Tetragonal Ta4NbC5 from first principles

The starting structure is that of TaC (Fm-3m), with 1/5 of the Ta replaced by Nb in one ordered arrangement.

Method
Structure relaxed by PBE in the program VASP. Relaxed separately: the machine-learned potential SevenNet-l3i5.

Computing times, on virtual CPUs of a shared server
Method | k-points | One run
PBE (VASP) | 10×10×10 | 5.6 min on 2 CPUs
SevenNet-l3i5 | n/a | under 1 s on 1 CPU
One run is the wall time to compute the 10-atom cell from scratch, at fixed geometry with those k-points, plus any analysis of its bands, orbitals and charges, which differs between methods.

The density of states is a broadened average over interpolated bands, and can be 20% or more from the value at the Fermi level itself. The formation energy's elemental references include diamond-cubic C. The k-mesh alone can make changes of about 3% in the density of states, so its trend here is hardly resolved.

Properties
Method | Formation energy (eV/atom) | Bulk modulus (GPa) | Density of states within 0.4 eV of E_F (states/eV per atom)
PBE | −0.645 | n/a | 0.33
SevenNet-l3i5 | −0.609 | 320 | n/a

Stability
At 0 K, SevenNet-l3i5 finds no imaginary vibration in a supercell of 40 atoms.

Structure
data_Ta4NbC5
_symmetry_space_group_name_H-M 'I4/mmm'
_symmetry_Int_Tables_number 139
_cell_length_a 3.168
_cell_length_b 3.168
_cell_length_c 22.39
_cell_angle_alpha 90
_cell_angle_beta 90
_cell_angle_gamma 90
loop_
_atom_site_label
_atom_site_fract_x
_atom_site_fract_y
_atom_site_fract_z
C1 0 0 0.3001
C2 0 0 0.1004
C3 0 0 0.5
Nb1 0 0 0
Ta1 0 0 0.2001
Ta2 0 0 0.4006